Relaxed structures: V5RhPt4

The amount of Zn in V5RhPt4 was varied, by putting it in place of one Pt atom (site 1 of 2) in cells of 20 and 10 atoms. In each cell the atoms and the lattice relaxed.

V5RhPt4 (P4/mmm), relaxed in BEEF-vdW (VASP):
{"group": "P4/mmm", "cell": {"a": 2.714, "c": 19.361}, "sites": [["Pt", "2h", 0.5, 0.5, 0.1011], ["Pt", "2h", 0.5, 0.5, 0.3026], ["Rh", "1d", 0.5, 0.5, 0.5], ["V", "1a", 0, 0, 0], ["V", "2g", 0, 0, 0.2021], ["V", "2g", 0, 0, 0.4045]]}

V5RhPt4 (P4/mmm), relaxed in LDA (Quantum ESPRESSO):
{"group": "P4/mmm", "cell": {"a": 2.655, "c": 18.923}, "sites": [["Pt", "2h", 0.5, 0.5, 0.1011], ["Pt", "2h", 0.5, 0.5, 0.3025], ["Rh", "1d", 0.5, 0.5, 0.5], ["V", "1a", 0, 0, 0], ["V", "2g", 0, 0, 0.2021], ["V", "2g", 0, 0, 0.4046]]}

V5RhPt4 (P4/mmm), relaxed in vdW-DF-cx (VASP):
{"group": "P4/mmm", "cell": {"a": 2.682, "c": 19.129}, "sites": [["Pt", "2h", 0.5, 0.5, 0.1011], ["Pt", "2h", 0.5, 0.5, 0.3026], ["Rh", "1d", 0.5, 0.5, 0.5], ["V", "1a", 0, 0, 0], ["V", "2g", 0, 0, 0.2022], ["V", "2g", 0, 0, 0.4047]]}

V5RhPt4 (P4/mmm), relaxed in r2SCAN+SOC (our DFT code):
{"group": "P4/mmm", "cell": {"a": 2.687, "c": 19.195}, "sites": [["Pt", "2h", 0.5, 0.5, 0.1011], ["Pt", "2h", 0.5, 0.5, 0.3026], ["Rh", "1d", 0.5, 0.5, 0.5], ["V", "1a", 0, 0, 0], ["V", "2g", 0, 0, 0.2021], ["V", "2g", 0, 0, 0.4045]]}

V5RhPt4 (P4/mmm), relaxed in HSE06 (our DFT code):
{"group": "P4/mmm", "cell": {"a": 2.669, "c": 19.222}, "sites": [["Pt", "2h", 0.5, 0.5, 0.1013], ["Pt", "2h", 0.5, 0.5, 0.3032], ["Rh", "1d", 0.5, 0.5, 0.5], ["V", "1a", 0, 0, 0], ["V", "2g", 0, 0, 0.202], ["V", "2g", 0, 0, 0.4049]]}

V5RhPt4 (P4/mmm), relaxed in optB88-vdW (CP2K):
{"group": "P4/mmm", "cell": {"a": 2.71, "c": 19.299}, "sites": [["Pt", "2h", 0.5, 0.5, 0.1011], ["Pt", "2h", 0.5, 0.5, 0.3026], ["Rh", "1d", 0.5, 0.5, 0.5], ["V", "1a", 0, 0, 0], ["V", "2g", 0, 0, 0.2022], ["V", "2g", 0, 0, 0.4046]]}

Zn substituting for Pt (site 1 of 2) in V5RhPt4 (P4/mmm), 12.5% Zn, relaxed in r2SCAN (our DFT code):
20
Lattice="-2.6877 2.6877 0 -2.6877 -2.6877 0 2.6877 0 19.1695" pbc="T T T"
V -2.688 0 0.001
V 0 0 0.001
Zn -1.344 -1.344 1.936
Pt -1.344 1.344 1.938
V -2.688 0 3.875
V 0 0 3.875
Pt -1.344 -1.344 5.799
Pt -1.344 1.344 5.796
V -2.688 0 7.756
V 0 0 7.756
Rh -1.344 -1.344 9.584
Rh -1.344 1.344 9.583
V -2.688 0 11.41
V 0 0 11.41
Pt -1.344 -1.344 13.368
Pt -1.344 1.344 13.375
V -2.688 0 15.297
V 0 0 15.297
Pt -1.344 -1.344 17.228
Pt -1.344 1.344 17.239

Zn substituting for Pt (site 1 of 2) in V5RhPt4 (P4/mmm), 12.5% Zn, relaxed in PBEsol (our DFT code):
20
Lattice="-2.6731 2.6731 0 -2.6731 -2.6731 0 2.6731 0 19.0656" pbc="T T T"
V -2.673 0 0.003
V 0 0 0.003
Zn -1.337 -1.337 1.926
Pt -1.337 1.337 1.925
V -2.673 0 3.852
V 0 0 3.852
Pt -1.337 -1.337 5.758
Pt -1.337 1.337 5.763
V -2.673 0 7.713
V 0 0 7.713
Rh -1.337 -1.337 9.531
Rh -1.337 1.337 9.531
V -2.673 0 11.349
V 0 0 11.349
Pt -1.337 -1.337 13.301
Pt -1.337 1.337 13.306
V -2.673 0 15.216
V 0 0 15.216
Pt -1.337 -1.337 17.135
Pt -1.337 1.337 17.15

Zn substituting for Pt (site 1 of 2) in V5RhPt4 (P4/mmm), 12.5% Zn, relaxed in BEEF-vdW (VASP):
20
Lattice="-2.713 2.713 0 -2.713 -2.713 0 2.713 0 19.3496" pbc="T T T"
Zn -1.356 -1.356 1.952
Pt -1.356 1.356 1.954
V -2.713 0 3.916
V 0 0 3.916
Pt -1.356 -1.356 5.855
Pt -1.356 1.356 5.854
V -2.713 0 7.829
V 0 0 7.829
Rh -1.356 -1.356 9.675
Rh -1.356 1.356 9.675
V -2.713 0 11.521
V 0 0 11.521
Pt -1.356 -1.356 13.497
Pt -1.356 1.356 13.502
V -2.713 0 15.44
V 0 0 15.44
Pt -1.356 -1.356 17.387
Pt -1.356 1.356 17.395
V -2.713 0 19.345
V 0 0 19.345

Zn substituting for Pt (site 1 of 2) in V5RhPt4 (P4/mmm), 12.5% Zn, relaxed in r2SCAN+SOC (our DFT code):
20
Lattice="-2.6853 2.6853 0 -2.6853 -2.6853 0 2.6853 0 19.1707" pbc="T T T"
V -2.685 0 0.003
V 0 0 0.003
Zn -1.343 -1.343 1.936
Pt -1.343 1.343 1.937
V -2.685 0 3.872
V 0 0 3.872
Pt -1.343 -1.343 5.798
Pt -1.343 1.343 5.793
V -2.685 0 7.754
V 0 0 7.754
Rh -1.343 -1.343 9.584
Rh -1.343 1.343 9.584
V -2.685 0 11.413
V 0 0 11.413
Pt -1.343 -1.343 13.371
Pt -1.343 1.343 13.378
V -2.685 0 15.3
V 0 0 15.3
Pt -1.343 -1.343 17.232
Pt -1.343 1.343 17.24

Zn substituting for Pt (site 1 of 2) in V5RhPt4 (P4/mmm), 12.5% Zn, relaxed in HSE06 (our DFT code):
20
Lattice="-2.6685 2.6685 0 -2.6685 -2.6685 0 2.6685 0 19.2311" pbc="T T T"
Zn -1.334 -1.334 1.943
Pt -1.334 1.334 1.947
V -2.668 0 3.905
V 0 0 3.905
Pt -1.334 -1.334 5.843
Pt -1.334 1.334 5.831
V -2.668 0 7.796
V 0 0 7.796
Rh -1.334 -1.334 9.622
Rh -1.334 1.334 9.621
V -2.668 0 11.444
V 0 0 11.444
Pt -1.334 -1.334 13.397
Pt -1.334 1.334 13.401
V -2.668 0 15.337
V 0 0 15.337
Pt -1.334 -1.334 17.272
Pt -1.334 1.334 17.281
V -2.668 0 19.211
V 0 0 19.211

Zn substituting for Pt (site 1 of 2) in V5RhPt4 (P4/mmm), 25% Zn, relaxed in r2SCAN (our DFT code):
10
Lattice="2.6872 0 0 0 2.6872 0 0 0 19.0694" pbc="T T T"
V 0 0 0.047
Zn 1.344 1.344 1.927
V 0 0 3.809
Pt 1.344 1.344 5.748
V 0 0 7.689
Rh 1.344 1.344 9.524
V 0 0 11.354
Pt 1.344 1.344 13.306
V 0 0 15.242
Pt 1.344 1.344 17.165

Zn substituting for Pt (site 1 of 2) in V5RhPt4 (P4/mmm), 25% Zn, relaxed in PBEsol (our DFT code):
10
Lattice="2.6739 0 0 0 2.6739 0 0 0 18.9453" pbc="T T T"
V 0 0 0.05
Zn 1.337 1.337 1.914
V 0 0 3.782
Pt 1.337 1.337 5.703
V 0 0 7.637
Rh 1.337 1.337 9.461
V 0 0 11.28
Pt 1.337 1.337 13.224
V 0 0 15.145
Pt 1.337 1.337 17.058

Zn substituting for Pt (site 1 of 2) in V5RhPt4 (P4/mmm), 25% Zn, relaxed in BEEF-vdW (VASP):
10
Lattice="2.7136 0 0 0 2.7136 0 0 0 19.2483" pbc="T T T"
V 0 0 0.037
Zn 1.357 1.357 1.943
V 0 0 3.855
Pt 1.357 1.357 5.808
V 0 0 7.765
Rh 1.357 1.357 9.616
V 0 0 11.463
Pt 1.357 1.357 13.432
V 0 0 15.38
Pt 1.357 1.357 17.318

Zn substituting for Pt (site 1 of 2) in V5RhPt4 (P4/mmm), 25% Zn, relaxed in vdW-DF-cx (VASP):
10
Lattice="2.6806 0 0 0 2.6806 0 0 0 18.9927" pbc="T T T"
V 0 0 0.049
Zn 1.34 1.34 1.919
V 0 0 3.792
Pt 1.34 1.34 5.721
V 0 0 7.658
Rh 1.34 1.34 9.485
V 0 0 11.308
Pt 1.34 1.34 13.256
V 0 0 15.181
Pt 1.34 1.34 17.098

Zn substituting for Pt (site 1 of 2) in V5RhPt4 (P4/mmm), 25% Zn, relaxed in r2SCAN+SOC (our DFT code):
10
Lattice="2.6848 0 0 0 2.6848 0 0 0 19.0773" pbc="T T T"
V 0 0 0.046
Zn 1.342 1.342 1.927
V 0 0 3.811
Pt 1.342 1.342 5.75
V 0 0 7.692
Rh 1.342 1.342 9.528
V 0 0 11.36
Pt 1.342 1.342 13.314
V 0 0 15.249
Pt 1.342 1.342 17.171

Zn substituting for Pt (site 1 of 2) in V5RhPt4 (P4/mmm), 25% Zn, relaxed in HSE06 (our DFT code):
10
Lattice="2.6673 0 0 0 2.6673 0 0 0 19.1647" pbc="T T T"
V 0 0 0.019
Zn 1.334 1.334 1.935
V 0 0 3.857
Pt 1.334 1.334 5.801
V 0 0 7.747
Rh 1.334 1.334 9.577
V 0 0 11.405
Pt 1.334 1.334 13.36
V 0 0 15.308
Pt 1.334 1.334 17.233

Zn substituting for Pt (site 1 of 2) in V5RhPt4 (P4/mmm), 25% Zn, relaxed in optB88-vdW (CP2K):
10
Lattice="2.708 0 0 0 2.708 0 0 0 19.206" pbc="T T T"
V 0 0 0.035
Zn 1.354 1.354 1.94
V 0 0 3.849
Pt 1.354 1.354 5.795
V 0 0 7.75
Rh 1.354 1.354 9.595
V 0 0 11.436
Pt 1.354 1.354 13.402
V 0 0 15.344
Pt 1.354 1.354 17.281
